Orthorhombic Cd2SnMgO4 from first principles

This crystal was built from Cd2SnZnO4 (Pmm2; itself made from SnO by substitution) by replacing Zn by Mg.

The geometry is from PBE (Quantum ESPRESSO, 60 Ry cutoff) under symmetry constraints. Single-point runs followed with the hybrid HSE06@PBE (GPAW). Values from the machine-learned potential MACE-MPA-0 follow a separate relaxation.

Computing times, on virtual CPUs of a shared server
Method | k-points | One run
PBE (Quantum ESPRESSO) | 11×5×8 | 3.1 min on 8 CPUs
HSE06@PBE (GPAW) | 6×3×5 | not given
MACE-MPA-0 | n/a | under 1 s on 1 CPU
One run is the wall time to compute the 8-atom cell from scratch, at fixed geometry with those k-points, plus any analysis of its bands, orbitals and charges, which differs between methods.

The HSE06@PBE k-mesh misses a band edge, which was reached by a step of 0.25 eV along the PBE bands.

The crystal is orthorhombic (Pmm2). Its primitive cell in POSCAR format:
Cd2SnMgO4
1.0
0 3.5759 0
0 0 7.4612
4.8876 0 0
O Mg Cd Sn
4 1 2 1
Direct
0.5 0 0.8766
0 0.7157 0.9797
0.5 0.5 0.4142
0 0.2843 0.9797
0 0.5 0.2113
0.5 0.7251 0.7028
0.5 0.2749 0.7028
0 0 0.133

Mg has 4 O at 1.97 to 2.04 Å; Cd has 4 O at 2.19 to 2.24 Å; Sn has 4 O at 2.18 to 2.25 Å.

At 0 K, MACE-MPA-0 finds no imaginary vibration in a supercell of 32 atoms.

Property | PBE | HSE06@PBE | MACE-MPA-0
Band gap (eV) | 0.92 | 1.51 | n/a
Formation energy (eV/atom) | −1.412 | n/a | −1.555
Volume per atom (Å³) | 16.30 | n/a | 16.61
Bulk modulus (GPa) | n/a | n/a | 52

In PBE the gap is indirect; the valence edge is mainly O p and Sn s.